Relaxed structures: Sr2RuNbO6

In Sr2RuNbO6, one Ru atom in 4 was replaced by Fe, Ni or Pd. All runs used one cell of 40 atoms, in which the atoms and the lattice relaxed.

Fe substituting for Ru in Sr2RuNbO6 (Fm-3m), 1 in 4, spin-polarized, relaxed in r2SCAN (VASP):
{"group": "Pm-3m", "cell": {"a": 7.962}, "sites": [["Fe", "1a", 0, 0, 0], ["Nb", "1b", 0.5, 0.5, 0.5], ["Nb", "3d", 0, 0, 0.5], ["O", "6e", 0, 0, 0.2509], ["O", "6f", 0.2508, 0.5, 0.5], ["O", "12h", 0, 0.2472, 0.5], ["Ru", "3c", 0, 0.5, 0.5], ["Sr", "8g", 0.2466, 0.2466, 0.2466]]}

Fe substituting for Ru in Sr2RuNbO6 (Fm-3m), 1 in 4, spin-polarized, relaxed in PBEsol (VASP) (doubtful):
{"group": "Pm-3m", "cell": {"a": 7.873}, "sites": [["Fe", "1a", 0, 0, 0], ["Nb", "1b", 0.5, 0.5, 0.5], ["Nb", "3d", 0, 0, 0.5], ["O", "6e", 0, 0, 0.2452], ["O", "6f", 0.2503, 0.5, 0.5], ["O", "12h", 0, 0.2486, 0.5], ["Ru", "3c", 0, 0.5, 0.5], ["Sr", "8g", 0.2466, 0.2466, 0.2466]]}

Ni substituting for Ru in Sr2RuNbO6 (Fm-3m), 1 in 4, spin-polarized, relaxed in r2SCAN (VASP):
{"group": "Pm-3m", "cell": {"a": 7.941}, "sites": [["Nb", "1b", 0.5, 0.5, 0.5], ["Nb", "3d", 0, 0, 0.5], ["Ni", "1a", 0, 0, 0], ["O", "6e", 0, 0, 0.2493], ["O", "6f", 0.2502, 0.5, 0.5], ["O", "12h", 0, 0.2472, 0.5], ["Ru", "3c", 0, 0.5, 0.5], ["Sr", "8g", 0.2441, 0.2441, 0.2441]]}

Ni substituting for Ru in Sr2RuNbO6 (Fm-3m), 1 in 4, spin-polarized, relaxed in PBEsol (VASP):
{"group": "Pm-3m", "cell": {"a": 7.901}, "sites": [["Nb", "1b", 0.5, 0.5, 0.5], ["Nb", "3d", 0, 0, 0.5], ["Ni", "1a", 0, 0, 0], ["O", "6e", 0, 0, 0.2522], ["O", "6f", 0.2498, 0.5, 0.5], ["O", "12h", 0, 0.2495, 0.5], ["Ru", "3c", 0, 0.5, 0.5], ["Sr", "8g", 0.2438, 0.2438, 0.2438]]}

Pd substituting for Ru in Sr2RuNbO6 (Fm-3m), 1 in 4, spin-polarized, relaxed in r2SCAN (VASP):
{"group": "Pm-3m", "cell": {"a": 7.985}, "sites": [["Nb", "1b", 0.5, 0.5, 0.5], ["Nb", "3d", 0, 0, 0.5], ["O", "6e", 0, 0, 0.2542], ["O", "6f", 0.2511, 0.5, 0.5], ["O", "12h", 0, 0.2468, 0.5], ["Pd", "1a", 0, 0, 0], ["Ru", "3c", 0, 0.5, 0.5], ["Sr", "8g", 0.2484, 0.2484, 0.2484]]}

Pd substituting for Ru in Sr2RuNbO6 (Fm-3m), 1 in 4, spin-polarized, relaxed in PBEsol (VASP) (doubtful):
{"group": "Pm-3m", "cell": {"a": 7.929}, "sites": [["Nb", "1b", 0.5, 0.5, 0.5], ["Nb", "3d", 0, 0, 0.5], ["O", "6e", 0, 0, 0.2527], ["O", "6f", 0.2503, 0.5, 0.5], ["O", "12h", 0, 0.2479, 0.5], ["Pd", "1a", 0, 0, 0], ["Ru", "3c", 0, 0.5, 0.5], ["Sr", "8g", 0.2487, 0.2487, 0.2487]]}
